Relaxed structures: MgHgO2

Films of MgHgO2 with (001) faces were cut to different thicknesses. Each has the bulk's composition, and bare surfaces. Indices refer to the conventional cell of the ordered crystal (C2/c). The in-plane lattice was held at the bulk's, and all atoms relaxed.

MgHgO2 (C2/c), relaxed in HSE06:
{"group": "C2/c", "cell": {"a": 12.449, "b": 3.154, "c": 5.747, "beta": 111.61}, "sites": [["Hg", "4a", 0, 0, 0], ["Mg", "4d", 0.25, 0.25, 0.5], ["O", "8f", 0.1592, 0.2329, 0.097]]}

MgHgO2 (C2/c), relaxed in PBEsol:
{"group": "C2/c", "cell": {"a": 12.413, "b": 3.142, "c": 5.713, "beta": 111.19}, "sites": [["Hg", "4a", 0, 0, 0], ["Mg", "4c", 0.25, 0.25, 0], ["O", "8f", 0.16, 0.2364, 0.6005]]}

MgHgO2 (C2/c), relaxed in r2SCAN:
{"group": "C2/c", "cell": {"a": 12.471, "b": 3.141, "c": 5.713, "beta": 111.36}, "sites": [["Hg", "4a", 0, 0, 0], ["Mg", "4c", 0.25, 0.25, 0], ["O", "8f", 0.1599, 0.2361, 0.5985]]}

The (001) surface of MgHgO2 (C2/c), 5.3 Å film, relaxed in HSE06:
8
Lattice="3.1542 0 0 -1.5771 6.2252 0 0 0 16.7338" pbc="T T F"
O 2.297 2.419 6.779
Hg 1.608 4.264 6.906
Mg 0.759 1.233 7.272
O 0.856 6.062 7.357
O 0.856 1.211 9.377
Mg 0.759 6.039 9.462
Hg 1.608 3.008 9.828
O -0.857 4.854 9.955

The (001) surface of MgHgO2 (C2/c), 5.3 Å film, relaxed in PBEsol:
8
Lattice="3.142 0 0 -1.571 6.2064 0 0 0 16.7338" pbc="T T F"
O 2.299 2.402 6.756
Hg 1.6 4.243 6.932
Mg 0.76 1.225 7.261
O 0.84 6.046 7.364
O 0.84 1.204 9.37
Mg 0.76 6.026 9.473
Hg 1.6 3.007 9.802
O -0.843 4.848 9.978

The (001) surface of MgHgO2 (C2/c), 5.3 Å film, relaxed in r2SCAN:
8
Lattice="3.1408 0 0 -1.5704 6.2354 0 0 0 16.7338" pbc="T T F"
O 2.299 2.415 6.785
Hg 1.598 4.267 6.924
Mg 0.761 1.226 7.266
O 0.839 6.078 7.362
O 0.839 1.206 9.372
Mg 0.761 6.058 9.468
Hg 1.598 3.018 9.809
O -0.842 4.869 9.949

The (001) surface of MgHgO2 (C2/c), 8.0 Å film, relaxed in HSE06:
12
Lattice="3.1542 0 0 -1.5771 6.2252 0 0 0 19.3973" pbc="T T F"
O 2.264 2.452 6.753
Hg 1.566 4.301 6.892
Mg 0.742 1.233 7.254
O 0.832 6.085 7.4
O 0.824 1.315 9.316
Mg 2.366 0.006 9.699
Hg 1.577 3.118 9.699
O -0.824 4.922 10.081
O 2.322 0.151 11.997
Mg -0.742 5.003 12.143
Hg 1.589 1.936 12.505
O 0.891 3.785 12.644

The (001) surface of MgHgO2 (C2/c), 8.0 Å film, relaxed in PBEsol:
12
Lattice="3.142 0 0 -1.571 6.2064 0 0 0 19.3973" pbc="T T F"
O 2.264 2.423 6.728
Hg 1.558 4.267 6.93
Mg 0.737 1.22 7.247
O 0.816 6.057 7.428
O 0.81 1.306 9.307
Mg 2.356 0.006 9.699
Hg 1.571 3.109 9.699
O -0.81 4.912 10.09
O 2.326 0.161 11.969
Mg -0.737 4.998 12.15
Hg 1.584 1.951 12.467
O 0.878 3.795 12.669

The (001) surface of MgHgO2 (C2/c), 8.0 Å film, relaxed in r2SCAN:
12
Lattice="3.1408 0 0 -1.5704 6.2354 0 0 0 19.3973" pbc="T T F"
O 2.266 2.437 6.758
Hg 1.56 4.293 6.921
Mg 0.741 1.223 7.257
O 0.818 6.089 7.425
O 0.811 1.31 9.316
Mg 2.356 0.006 9.699
Hg 1.57 3.123 9.699
O -0.811 4.937 10.081
O 2.323 0.157 11.972
Mg -0.741 5.024 12.14
Hg 1.581 1.954 12.477
O 0.875 3.81 12.64

The (001) surface of MgHgO2 (C2/c), 10.7 Å film, relaxed in HSE06:
16
Lattice="3.1542 0 0 -1.5771 6.2252 0 0 0 22.0609" pbc="T T F"
O 2.276 2.472 6.741
Hg 1.577 4.321 6.881
Mg 0.756 1.252 7.254
O 0.846 6.101 7.402
O 0.846 1.359 9.303
Mg 2.374 0.032 9.734
Hg 1.606 3.168 9.674
O -0.818 4.95 10.159
O 2.336 0.251 11.902
Mg -0.78 5.169 12.327
Hg 1.606 2.033 12.387
O 0.846 3.842 12.758
O -0.731 5.325 14.659
Mg 0.756 3.949 14.807
Hg 1.577 0.88 15.18
O 2.276 2.729 15.32

The (001) surface of MgHgO2 (C2/c), 10.7 Å film, relaxed in PBEsol:
16
Lattice="3.142 0 0 -1.571 6.2064 0 0 0 22.0609" pbc="T T F"
O 2.277 2.43 6.716
Hg 1.573 4.274 6.928
Mg 0.751 1.23 7.25
O 0.832 6.06 7.442
O 0.831 1.341 9.296
Mg 2.366 0.022 9.726
Hg 1.599 3.149 9.687
O -0.804 4.931 10.179
O 2.338 0.254 11.882
Mg -0.776 5.163 12.335
Hg 1.599 2.037 12.374
O 0.831 3.845 12.765
O -0.739 5.332 14.619
Mg 0.751 3.955 14.81
Hg 1.573 0.911 15.133
O 2.277 2.755 15.345

The (001) surface of MgHgO2 (C2/c), 10.7 Å film, relaxed in r2SCAN:
16
Lattice="3.1408 0 0 -1.5704 6.2354 0 0 0 22.0609" pbc="T T F"
O 2.278 2.445 6.748
Hg 1.573 4.301 6.918
Mg 0.753 1.233 7.263
O 0.832 6.094 7.439
O 0.831 1.346 9.307
Mg 2.365 0.024 9.734
Hg 1.596 3.166 9.685
O -0.806 4.958 10.17
O 2.335 0.251 11.891
Mg -0.776 5.185 12.327
Hg 1.596 2.043 12.376
O 0.831 3.863 12.753
O -0.739 5.351 14.621
Mg 0.753 3.977 14.797
Hg 1.573 0.908 15.143
O 2.278 2.765 15.313
